Relaxed structures: ZrPdSi

Films of ZrPdSi with (10-10) faces were cut to different thicknesses. Each has the bulk's composition, and bare surfaces. Indices refer to the conventional cell of the ordered crystal (P-62m). The in-plane lattice was held at the bulk's, and all atoms relaxed.

The (10-10) surface of ZrPdSi (P-62m), 5.7 Å film, relaxed in r2SCAN:
9
Lattice="6.6395 0 0 0 3.8841 0 0 0 17.7312" pbc="T T F"
Zr 1.853 0 6.605
Si 0.014 1.942 6.927
Pd 4.186 1.942 7.462
Si 3.34 0 8.866
Zr 6.115 0 8.866
Pd 1.678 1.942 8.866
Pd 4.186 1.942 10.269
Si 0.014 1.942 10.804
Zr 1.853 0 11.126

The (10-10) surface of ZrPdSi (P-62m), 5.7 Å film, relaxed in PBEsol:
9
Lattice="6.5931 0 0 0 3.8541 0 0 0 17.7312" pbc="T T F"
Zr 1.851 0 6.616
Si 0.005 1.927 6.935
Pd 4.152 1.927 7.469
Si 3.322 0 8.866
Zr 6.075 0 8.866
Pd 1.66 1.927 8.866
Pd 4.152 1.927 10.262
Si 0.005 1.927 10.796
Zr 1.851 0 11.115

The (10-10) surface of ZrPdSi (P-62m), 11.4 Å film, relaxed in r2SCAN:
18
Lattice="6.6395 0 0 0 3.8841 0 0 0 23.4414" pbc="T T F"
Zr 1.791 0 6.535
Si 0.006 1.942 6.874
Pd 4.219 1.942 7.537
Si 3.284 0 8.747
Zr 6.087 0 8.777
Pd 1.667 1.942 8.846
Pd 4.17 1.942 10.366
Si 0.026 1.942 10.721
Zr 1.988 0 11.22
Zr 5.308 0 12.221
Si 3.346 1.942 12.72
Pd 0.85 1.942 13.075
Pd 4.987 1.942 14.595
Zr 2.767 0 14.665
Si 6.604 0 14.695
Pd 0.899 1.942 15.905
Si 3.326 1.942 16.568
Zr 5.111 0 16.906

The (10-10) surface of ZrPdSi (P-62m), 11.4 Å film, relaxed in PBEsol:
18
Lattice="6.5931 0 0 0 3.8541 0 0 0 23.4414" pbc="T T F"
Zr 1.804 0 6.568
Si 0.004 1.927 6.907
Pd 4.181 1.927 7.551
Si 3.269 0 8.786
Zr 6.045 0 8.803
Pd 1.657 1.927 8.862
Pd 4.13 1.927 10.366
Si 0.019 1.927 10.728
Zr 1.966 0 11.227
Zr 5.263 0 12.214
Si 3.316 1.927 12.713
Pd 0.833 1.927 13.075
Zr 2.748 0 14.638
Pd 4.953 1.927 14.579
Si 6.566 0 14.655
Pd 0.885 1.927 15.89
Si 3.301 1.927 16.535
Zr 5.101 0 16.873

The (10-10) surface of ZrPdSi (P-62m), 17.1 Å film, relaxed in r2SCAN:
27
Lattice="6.6395 0 0 0 3.8841 0 0 0 29.1515" pbc="T T F"
Zr 1.771 0 6.514
Si 6.626 1.942 6.856
Pd 4.199 1.942 7.507
Si 3.269 0 8.72
Zr 6.07 0 8.763
Pd 1.649 1.942 8.826
Pd 4.158 1.942 10.326
Si 0.014 1.942 10.719
Zr 1.978 0 11.2
Zr 5.297 0 12.198
Si 3.35 1.942 12.678
Pd 0.873 1.942 13.093
Si 0.038 0 14.576
Zr 2.776 0 14.576
Pd 4.995 1.942 14.576
Pd 0.873 1.942 16.058
Si 3.35 1.942 16.474
Zr 5.297 0 16.953
Zr 1.978 0 17.952
Si 0.014 1.942 18.433
Pd 4.158 1.942 18.825
Pd 1.649 1.942 20.325
Si 3.269 0 20.431
Zr 6.07 0 20.388
Pd 4.199 1.942 21.645
Si 6.626 1.942 22.296
Zr 1.771 0 22.638

The (10-10) surface of ZrPdSi (P-62m), 17.1 Å film, relaxed in PBEsol:
27
Lattice="6.5931 0 0 0 3.8541 0 0 0 29.1515" pbc="T T F"
Zr 1.785 0 6.568
Si 6.579 1.927 6.909
Pd 4.164 1.927 7.542
Si 3.258 0 8.781
Zr 6.032 0 8.809
Pd 1.642 1.927 8.863
Pd 4.122 1.927 10.348
Si 0.011 1.927 10.746
Zr 1.958 0 11.227
Zr 5.253 0 12.21
Si 3.321 1.927 12.69
Pd 0.856 1.927 13.114
Si 0.032 0 14.576
Zr 2.754 0 14.576
Pd 4.963 1.927 14.576
Pd 0.856 1.927 16.037
Si 3.321 1.927 16.461
Zr 5.253 0 16.941
Zr 1.958 0 17.925
Si 0.011 1.927 18.405
Pd 4.122 1.927 18.804
Zr 6.032 0 20.342
Pd 1.642 1.927 20.289
Si 3.258 0 20.37
Pd 4.164 1.927 21.609
Si 6.579 1.927 22.242
Zr 1.785 0 22.583

The (10-10) surface of ZrPdSi (P-62m), 22.8 Å film, relaxed in r2SCAN:
36
Lattice="6.6395 0 0 0 3.8841 0 0 0 34.8616" pbc="T T F"
Zr 1.761 0 6.494
Si 6.616 1.942 6.836
Pd 4.19 1.942 7.486
Si 3.26 0 8.7
Zr 6.061 0 8.743
Pd 1.64 1.942 8.806
Pd 4.148 1.942 10.306
Si 0.005 1.942 10.699
Zr 1.969 0 11.18
Zr 5.286 0 12.178
Si 3.34 1.942 12.659
Pd 0.864 1.942 13.073
Si 0.027 0 14.552
Zr 2.77 0 14.559
Pd 4.984 1.942 14.556
Pd 0.87 1.942 16.016
Si 3.348 1.942 16.473
Zr 5.295 0 16.934
Zr 1.976 0 17.928
Si 0.028 1.942 18.389
Pd 4.19 1.942 18.846
Si 3.347 0 20.31
Zr 6.09 0 20.302
Pd 1.664 1.942 20.305
Pd 4.183 1.942 21.789
Si 0.02 1.942 22.203
Zr 1.966 0 22.684
Zr 5.288 0 23.682
Si 3.325 1.942 24.163
Pd 0.828 1.942 24.555
Zr 2.742 0 26.118
Pd 4.96 1.942 26.056
Si 6.58 0 26.162
Pd 0.87 1.942 27.375
Si 3.297 1.942 28.026
Zr 5.081 0 28.368

The (10-10) surface of ZrPdSi (P-62m), 22.8 Å film, relaxed in PBEsol:
36
Lattice="6.5931 0 0 0 3.8541 0 0 0 34.8616" pbc="T T F"
Zr 1.777 0 6.568
Si 6.572 1.927 6.91
Pd 4.156 1.927 7.542
Si 3.25 0 8.781
Zr 6.025 0 8.81
Pd 1.634 1.927 8.863
Pd 4.114 1.927 10.348
Si 0.003 1.927 10.746
Zr 1.951 0 11.227
Zr 5.244 0 12.21
Si 3.313 1.927 12.691
Pd 0.849 1.927 13.114
Si 0.023 0 14.573
Zr 2.75 0 14.579
Pd 4.953 1.927 14.576
Pd 0.856 1.927 16.018
Si 3.321 1.927 16.48
Zr 5.252 0 16.941
Zr 1.956 0 17.921
Si 0.024 1.927 18.382
Pd 4.152 1.927 18.844
Si 3.319 0 20.288
Zr 6.046 0 20.283
Pd 1.656 1.927 20.285
Pd 4.145 1.927 21.748
Si 0.016 1.927 22.17
Zr 1.947 0 22.652
Zr 5.247 0 23.635
Si 3.3 1.927 24.115
Pd 0.817 1.927 24.513
Pd 4.931 1.927 25.999
Zr 2.728 0 26.052
Si 6.547 0 26.081
Pd 0.859 1.927 27.319
Si 3.275 1.927 27.951
Zr 5.074 0 28.293
